Triclinic Ir2Sn2SeS from first principles

This crystal was built from IrSnSe (P21/c) by making a 4 + 4 superlattice of Se and S (010) planes (on the ordered crystal's own axes).

Method
The geometry is from HSE06 (our DFT code, 420 eV cutoff) under symmetry constraints. Values from r2SCAN (our DFT code) and r2SCAN+SOC (our DFT code) follow a separate relaxation.

Computing times, on virtual CPUs of a shared AMD EPYC server
Method | k-points | One run
HSE06 (our DFT code) | 4×4×2 | 2.3 min on 6 CPUs
r2SCAN (our DFT code) | 4×4×2 | 2 min on 2 CPUs
r2SCAN+SOC (our DFT code) | 4×4×2 | 88 s on 8 CPUs
mTASK (VASP) | 4×4×2 | not given
M08-HX (VASP) | 2×2×1 | not given
G0W0@r2SCAN (VASP) | 3×3×1 | not given
evGW@r2SCAN (VASP) | 2×2×1 | not given
One run is the wall time to compute the 24-atom cell from scratch, at fixed geometry with those k-points, plus any analysis of its bands, orbitals and charges, which differs between methods.

The formation energy's elemental references include the S8 molecule.

Structure
The crystal is triclinic, P-1 (No. 2), with a = 6.310 Å, b = 6.334 Å, c = 12.528 Å, α = 90.0°, β = 90.0°, γ = 67.7°. Its sites are S 2i (0.354, 0.818, 0.1832), 2i (0.354, 0.318, 0.0641); Se 2i (0.653, 0.187, 0.3131), 2i (0.347, 0.313, 0.5656); Sn 2i (0.147, 0.124, 0.9362), 2i (0.142, 0.121, 0.4271), 2i (0.858, 0.381, 0.1765), 2i (0.147, 0.625, 0.3129); Ir 2i (0.294, 0.194, 0.2389), 2i (0.296, 0.195, 0.7501), 2i (0.299, 0.694, 0.0079), 2i (0.290, 0.696, 0.5029).

Properties
Method | Band gap (eV) | Formation energy (eV/atom) | Volume per atom (Å³) | Harmonic-mean electron mass (m_e)
HSE06 | 1.08 | −0.543 | 19.30 | 2.433
r2SCAN | 0.62 | −0.486 | 19.62 | 1.786
r2SCAN+SOC | 0.56 | −0.473 | 19.64 | 1.666

In HSE06 the gap is indirect. evGW@r2SCAN tends to overestimate gaps. The self-consistent evGW@r2SCAN in the program VASP gives a band gap of 1.13 eV. M08-HX typically makes a semiconductor's gap 2.1 eV too wide. The hybrid M08-HX in the program VASP disagrees on the band gap, giving 3.19 eV.

Stability
At 0 K, the machine-learned potential PET-OMat-S finds no imaginary vibration at the zone centre.